Crystal record: InScMo2O8 (P-3m1)

InScMo2O8 was modelled from TlAlMo2O8 (P-3m1) by replacing Tl by In, then replacing Al by Sc.

How was it computed?
r2SCAN: meta-GGA DFT (our DFT code), gave the structure
HSE06: hybrid DFT (VASP), at the r2SCAN geometry
PBEsol: plane-wave DFT (our DFT code), relaxed for itself

Computing times, on virtual CPUs of a shared AMD EPYC server
Method | k-points | One run
r2SCAN (our DFT code) | 5×5×3 | 26 s on 1 CPU
PBEsol (our DFT code) | 5×5×3 | 17 s on 1 CPU
SCAN (VASP) | 5×5×3 | not given
TM (VASP) | 5×5×3 | not given
HSE06 (VASP) | 3×3×2 | not given
DSH (our DFT code) | 3×3×2 | 54 s on 1 CPU
One run is the wall time to compute the 12-atom cell from scratch, at fixed geometry with those k-points, plus any analysis of its bands, orbitals and charges, which differs between methods. One run of DSH (our DFT code) leaves out the run for its permittivity.

Where are the atoms?
data_InScMo2O8
_symmetry_space_group_name_H-M 'P-3m1'
_symmetry_Int_Tables_number 164
_cell_length_a 5.818
_cell_length_b 5.818
_cell_length_c 7.293
_cell_angle_alpha 90
_cell_angle_beta 90
_cell_angle_gamma 120
loop_
_atom_site_label
_atom_site_fract_x
_atom_site_fract_y
_atom_site_fract_z
O1 0.3333 0.6667 0.0148
O2 0.1655 0.331 0.3276
Sc1 0 0 0.5
Mo1 0.3333 0.6667 0.2506
In1 0 0 0

What is known of its stability?
At 0 K, r2SCAN finds no imaginary vibration at the zone centre, though PBEsol finds a vibration that is very soft or unstable.

What does the calculation predict?
Property | r2SCAN | HSE06 | PBEsol
Band gap (eV) | 2.98 | 3.76 | 2.70
Formation energy (eV/atom) | −2.351 | n/a | −2.212
Volume per atom (Å³) | 17.82 | n/a | 17.59
Bulk modulus (GPa) | n/a | n/a | 38
Harmonic-mean hole mass (m_e) | 1.62 | n/a | 1.39
Mean electronic permittivity | 3.62 | n/a | 3.88

In r2SCAN the gap is nearly direct; the valence edge is mainly In s and O p; the conduction edge is mainly Mo d and Sc d. Local-orbital BLYP in the program SIESTA disagrees on the volume per atom, giving 19.58 Å³. The hybrid DSH in our DFT code disagrees on the band gap, giving 4.92 eV.